Relaxed structures: BiSF

In BiSF, one Bi atom in 8 was replaced by Sn or Sb. All runs used one cell of 24 atoms, in which the atoms and the lattice relaxed.

Sn substituting for Bi in BiSF (Pnma), 1 in 8, spin-polarized, relaxed in r2SCAN+D3(BJ):
24
Lattice="-6.6451 -3.9086 0.0048 6.6451 -3.9086 -0.0048 -0.0063 3.9086 8.6159" pbc="T T T"
F -4.203 -4.877 0.377
F 2.442 -4.894 0.372
Bi -1.597 -4.893 0.742
Bi -1.597 -0.97 0.742
S 0.22 -6.84 1.489
S 0.235 -2.931 1.476
S -3.101 -2.931 2.835
S 3.536 -2.931 2.85
Bi 1.739 -4.907 3.561
Bi 1.739 -0.956 3.561
F -0.929 -4.78 3.948
F -0.929 -1.083 3.948
F 0.701 -2.931 4.725
F 0.872 0.977 4.692
Sn -1.57 -2.931 4.928
Bi -1.752 0.977 5.144
S -3.533 -0.972 5.816
S 3.112 -0.982 5.811
S -0.227 -0.987 7.108
S -0.227 2.941 7.108
Bi 1.639 -2.931 7.825
Bi 1.626 0.977 7.843
F -2.445 0.977 8.199
F 4.172 0.977 8.292

Sn substituting for Bi in BiSF (Pnma), 1 in 8, spin-polarized, relaxed in rVV10 (doubtful):
24
Lattice="-6.726 -3.9749 0.0034 6.726 -3.9749 -0.0034 -0.0046 3.9749 8.7064" pbc="T T T"
F -4.252 -4.963 0.387
F 2.474 -4.974 0.384
Bi -1.63 -4.973 0.775
Bi -1.63 -0.989 0.775
S 0.224 -6.956 1.516
S 0.241 -2.981 1.496
S -3.137 -2.981 2.855
S 3.572 -2.981 2.859
Bi 1.736 -4.982 3.585
Bi 1.736 -0.981 3.585
F -0.918 -4.916 3.966
F -0.918 -1.047 3.966
F 0.756 -2.981 4.785
F 0.878 0.994 4.771
Sn -1.619 -2.981 5.055
Bi -1.718 0.994 5.166
S -3.591 -0.97 5.89
S 3.135 -1.017 5.887
S -0.237 -1.003 7.172
S -0.237 2.991 7.172
Bi 1.675 -2.981 7.882
Bi 1.674 0.994 7.903
F -2.485 0.994 8.288
F 4.215 0.994 8.355

Sn substituting for Bi in BiSF (Pnma), 1 in 8, spin-polarized, relaxed in r2SCAN+D3(BJ)-ATM:
24
Lattice="-6.6501 -3.9142 0.0043 6.6501 -3.9142 -0.0043 -0.0056 3.9142 8.6591" pbc="T T T"
F -4.204 -4.884 0.37
F 2.447 -4.902 0.366
Bi -1.596 -4.9 0.737
Bi -1.596 -0.971 0.737
S 0.221 -6.85 1.492
S 0.235 -2.936 1.481
S -3.104 -2.936 2.852
S 3.538 -2.936 2.868
Bi 1.743 -4.915 3.587
Bi 1.743 -0.956 3.587
F -0.929 -4.788 3.973
F -0.929 -1.083 3.973
F 0.697 -2.936 4.744
F 0.872 0.979 4.707
Sn -1.571 -2.936 4.943
Bi -1.756 0.979 5.161
S -3.537 -0.971 5.842
S 3.113 -0.986 5.838
S -0.225 -0.986 7.148
S -0.225 2.943 7.148
Bi 1.64 -2.936 7.872
Bi 1.626 0.979 7.892
F -2.448 0.979 8.249
F 4.177 0.979 8.339

Sb substituting for Bi in BiSF (Pnma), 1 in 8, relaxed in r2SCAN+D3(BJ):
24
Lattice="-6.7166 -3.9115 0.007 6.7166 -3.9115 -0.007 -0.009 3.9115 8.5564" pbc="T T T"
F -4.223 -4.857 0.416
F 2.494 -4.922 0.409
Bi -1.656 -4.889 0.763
Bi -1.656 -0.978 0.763
S 0.231 -6.845 1.474
S 0.214 -2.934 1.543
S -3.157 -2.934 2.804
S 3.568 -2.934 2.782
Bi 1.672 -4.847 3.504
Bi 1.672 -1.02 3.504
F -0.879 -4.964 3.849
F -0.879 -0.903 3.849
F 1.047 -2.934 4.697
F 0.852 0.978 4.651
Sb -1.993 -2.934 5
Bi -1.629 0.978 4.979
S -3.553 -1.052 5.743
S 3.163 -0.904 5.736
S -0.203 -0.948 7.092
S -0.203 2.903 7.092
Bi 1.573 -2.934 7.792
Bi 1.599 0.978 7.846
F -2.444 0.978 8.197
F 4.285 0.978 8.191

Sb substituting for Bi in BiSF (Pnma), 1 in 8, relaxed in rVV10:
24
Lattice="-6.791 -3.9727 0.0047 6.791 -3.9727 -0.0047 -0.0061 3.9727 8.6744" pbc="T T T"
F 2.523 -4.995 0.427
F -4.268 -4.937 0.431
Bi -1.682 -4.966 0.776
Bi -1.682 -0.993 0.776
S 0.231 -6.952 1.503
S 0.217 -2.98 1.559
S -3.189 -2.98 2.834
S 3.612 -2.98 2.818
Bi 1.683 -4.93 3.554
Bi 1.683 -1.029 3.554
F -0.887 -4.996 3.908
F -0.887 -0.963 3.908
F 0.87 0.993 4.727
F 1.033 -2.98 4.783
Sb -1.949 -2.98 5.053
Bi -1.677 0.993 5.079
S -3.582 -1.059 5.829
S 3.209 -0.927 5.824
S -0.204 -0.967 7.176
S -0.204 2.954 7.176
Bi 1.609 -2.98 7.888
Bi 1.634 0.993 7.939
F -2.482 0.993 8.278
F 4.318 0.993 8.292

Sb substituting for Bi in BiSF (Pnma), 1 in 8, relaxed in r2SCAN+D3(BJ)-ATM:
24
Lattice="-6.7221 -3.9163 0.0074 6.7221 -3.9163 -0.0074 -0.0095 3.9163 8.599" pbc="T T T"
F -4.223 -4.863 0.411
F 2.499 -4.928 0.403
Bi -1.656 -4.895 0.76
Bi -1.656 -0.979 0.76
S 0.232 -6.854 1.479
S 0.214 -2.937 1.547
S -3.162 -2.937 2.822
S 3.57 -2.937 2.799
Bi 1.673 -4.852 3.528
Bi 1.673 -1.023 3.528
F -0.877 -4.973 3.873
F -0.877 -0.902 3.873
F 1.047 -2.937 4.713
F 0.85 0.979 4.667
Sb -2.003 -2.937 5.021
Bi -1.628 0.979 4.993
S -3.558 -1.054 5.768
S 3.164 -0.904 5.76
S -0.204 -0.948 7.132
S -0.204 2.906 7.132
Bi 1.574 -2.937 7.841
Bi 1.598 0.979 7.893
F -2.448 0.979 8.248
F 4.287 0.979 8.239
